Relaxed structures: Ag3VS3Se

In Ag3VS3Se, every Ag atom was replaced by Li, Na, Cu or Au. Each began in the structure of Ag3VS3Se, and the atoms and the lattice relaxed within its symmetry.

Ag3VS3Se (R3m), relaxed in LDA+U (VASP):
{"group": "R3m", "cell": {"a": 8.359, "c": 9.803}, "sites": [["Ag", "9b", 0.0009, 0.5004, 0.6688], ["S", "9b", 0.1883, 0.3766, 0.7579], ["Se", "3a", 0, 0, 0.4129], ["V", "3a", 0, 0, 0.1682]]}

Ag3VS3Se (R3m), relaxed in vdW-DF3-opt1 (Quantum ESPRESSO):
{"group": "R3m", "cell": {"a": 8.495, "c": 9.911}, "sites": [["Ag", "9b", 0.1671, 0.3342, 0.0024], ["S", "9b", 0.19, 0.3799, 0.7578], ["Se", "3a", 0, 0, 0.4127], ["V", "3a", 0, 0, 0.1678]]}

Li3VS3Se (R3m), relaxed in PBEsol (our DFT code):
{"group": "R3m", "cell": {"a": 8.503, "c": 10.026}, "sites": [["Li", "9b", 0.0062, 0.5031, 0.6676], ["S", "9b", 0.1964, 0.3929, 0.764], ["Se", "3a", 0, 0, 0.3965], ["V", "3a", 0, 0, 0.1698]]}

Li3VS3Se (R3m), relaxed in r2SCAN (our DFT code):
{"group": "R3m", "cell": {"a": 8.587, "c": 10.072}, "sites": [["Li", "9b", 0.0056, 0.5028, 0.668], ["S", "9b", 0.1974, 0.3949, 0.764], ["Se", "3a", 0, 0, 0.3958], ["V", "3a", 0, 0, 0.1695]]}

Li3VS3Se (R3m), relaxed in vdW-DF3-opt1 (Quantum ESPRESSO):
{"group": "R3m", "cell": {"a": 8.458, "c": 9.853}, "sites": [["Li", "9b", 0.0049, 0.5025, 0.6683], ["S", "9b", 0.1952, 0.3905, 0.7619], ["Se", "3a", 0, 0, 0.4012], ["V", "3a", 0, 0, 0.1695]]}

Li3VS3Se (R3m), relaxed in r2SCAN+SOC (our DFT code):
{"group": "R3m", "cell": {"a": 8.586, "c": 10.071}, "sites": [["Li", "9b", 0.0056, 0.5028, 0.668], ["S", "9b", 0.1974, 0.3949, 0.764], ["Se", "3a", 0, 0, 0.3958], ["V", "3a", 0, 0, 0.1695]]}

Na3VS3Se (R3m), relaxed in PBEsol (our DFT code):
{"group": "R3m", "cell": {"a": 9.809, "c": 11.52}, "sites": [["Na", "9b", 0.0042, 0.5021, 0.6686], ["S", "9b", 0.2141, 0.4283, 0.7729], ["Se", "3a", 0, 0, 0.3678], ["V", "3a", 0, 0, 0.1689]]}

Na3VS3Se (R3m), relaxed in r2SCAN (our DFT code):
{"group": "R3m", "cell": {"a": 9.838, "c": 11.545}, "sites": [["Na", "9b", 0.004, 0.502, 0.6687], ["S", "9b", 0.2142, 0.4284, 0.7729], ["Se", "3a", 0, 0, 0.3678], ["V", "3a", 0, 0, 0.1688]]}

Na3VS3Se (R3m), relaxed in vdW-DF3-opt1 (Quantum ESPRESSO):
{"group": "R3m", "cell": {"a": 9.784, "c": 11.346}, "sites": [["Na", "9b", 0.003, 0.5015, 0.6693], ["S", "9b", 0.2135, 0.4269, 0.7712], ["Se", "3a", 0, 0, 0.3712], ["V", "3a", 0, 0, 0.1685]]}

Na3VS3Se (R3m), relaxed in r2SCAN+SOC (our DFT code):
{"group": "R3m", "cell": {"a": 9.841, "c": 11.535}, "sites": [["Na", "9b", 0.0039, 0.502, 0.6687], ["S", "9b", 0.2142, 0.4285, 0.7728], ["Se", "3a", 0, 0, 0.3679], ["V", "3a", 0, 0, 0.1687]]}

Cu3VS3Se (R3m), relaxed in HSE06 (our DFT code):
{"group": "R3m", "cell": {"a": 7.868, "c": 9.34}, "sites": [["Cu", "9b", 0.0049, 0.5025, 0.6677], ["S", "9b", 0.1827, 0.3654, 0.757], ["Se", "3a", 0, 0, 0.4177], ["V", "3a", 0, 0, 0.1693]]}

Cu3VS3Se (R3m), relaxed in vdW-DF3-opt1 (Quantum ESPRESSO):
{"group": "R3m", "cell": {"a": 7.644, "c": 9.103}, "sites": [["Cu", "9b", 0.0051, 0.5026, 0.6674], ["S", "9b", 0.1759, 0.3519, 0.7535], ["Se", "3a", 0, 0, 0.4286], ["V", "3a", 0, 0, 0.1699]]}

Cu3VS3Se (R3m), relaxed in r2SCAN+SOC (our DFT code):
{"group": "R3m", "cell": {"a": 7.747, "c": 9.222}, "sites": [["Cu", "9b", 0.0056, 0.5028, 0.6674], ["S", "9b", 0.1788, 0.3576, 0.7552], ["Se", "3a", 0, 0, 0.4236], ["V", "3a", 0, 0, 0.1698]]}

Au3VS3Se (R3m), relaxed in PBEsol (our DFT code):
{"group": "R3m", "cell": {"a": 8.304, "c": 9.836}, "sites": [["Au", "9b", 0.0015, 0.5008, 0.6676], ["S", "9b", 0.1855, 0.371, 0.7576], ["Se", "3a", 0, 0, 0.4169], ["V", "3a", 0, 0, 0.1686]]}

Au3VS3Se (R3m), relaxed in r2SCAN (our DFT code):
{"group": "R3m", "cell": {"a": 8.404, "c": 9.951}, "sites": [["Au", "9b", 0.0006, 0.5003, 0.6674], ["S", "9b", 0.1873, 0.3745, 0.7585], ["Se", "3a", 0, 0, 0.4148], ["V", "3a", 0, 0, 0.1688]]}

Au3VS3Se (R3m), relaxed in LDA+U (VASP):
{"group": "R3m", "cell": {"a": 8.248, "c": 9.758}, "sites": [["Au", "9b", 0.0018, 0.5009, 0.6677], ["S", "9b", 0.1845, 0.3691, 0.7569], ["Se", "3a", 0, 0, 0.4185], ["V", "3a", 0, 0, 0.1688]]}

Au3VS3Se (R3m), relaxed in vdW-DF3-opt1 (Quantum ESPRESSO):
{"group": "R3m", "cell": {"a": 8.334, "c": 9.843}, "sites": [["Au", "9b", 0.1669, 0.3339, 0.0012], ["S", "9b", 0.1851, 0.3702, 0.7565], ["Se", "3a", 0, 0, 0.4199], ["V", "3a", 0, 0, 0.1683]]}

Au3VS3Se (R3m), relaxed in r2SCAN+SOC (our DFT code):
{"group": "R3m", "cell": {"a": 8.368, "c": 9.92}, "sites": [["Au", "9b", 0.0011, 0.5006, 0.6673], ["S", "9b", 0.1865, 0.3729, 0.7583], ["Se", "3a", 0, 0, 0.4156], ["V", "3a", 0, 0, 0.1689]]}

Na3VS3Se (R3m), held on the lattice of Ag3VS3Se, relaxed in HSE06 (our DFT code):
{"group": "R3m", "cell": {"a": 8.753, "c": 10.28}, "sites": [["Na", "9b", 0.0016, 0.5008, 0.6686], ["S", "9b", 0.2011, 0.4021, 0.7645], ["Se", "3a", 0, 0, 0.3927], ["V", "3a", 0, 0, 0.1693]]}

Na3VS3Se (R3m), held on the lattice of Ag3VS3Se, relaxed in PBEsol (our DFT code):
{"group": "R3m", "cell": {"a": 8.454, "c": 9.953}, "sites": [["Na", "9b", 0.0006, 0.5003, 0.6684], ["S", "9b", 0.1955, 0.391, 0.761], ["Se", "3a", 0, 0, 0.4031], ["V", "3a", 0, 0, 0.1697]]}

Na3VS3Se (R3m), held on the lattice of Ag3VS3Se, relaxed in r2SCAN (our DFT code):
{"group": "R3m", "cell": {"a": 8.649, "c": 10.117}, "sites": [["Na", "9b", 0.0004, 0.5002, 0.6691], ["S", "9b", 0.1984, 0.3968, 0.7622], ["Se", "3a", 0, 0, 0.3982], ["V", "3a", 0, 0, 0.169]]}

Na3VS3Se (R3m), held on the lattice of Ag3VS3Se, relaxed in vdW-DF3-opt1 (Quantum ESPRESSO):
{"group": "R3m", "cell": {"a": 8.495, "c": 9.91}, "sites": [["Na", "9b", 0.1672, 0.3344, 0.0028], ["S", "9b", 0.1955, 0.391, 0.7596], ["Se", "3a", 0, 0, 0.4051], ["V", "3a", 0, 0, 0.1689]]}

Na3VS3Se (R3m), held on the lattice of Ag3VS3Se, relaxed in r2SCAN+SOC (our DFT code):
{"group": "R3m", "cell": {"a": 8.644, "c": 10.11}, "sites": [["Na", "9b", 0.0003, 0.5001, 0.6692], ["S", "9b", 0.1983, 0.3966, 0.7621], ["Se", "3a", 0, 0, 0.3983], ["V", "3a", 0, 0, 0.1689]]}
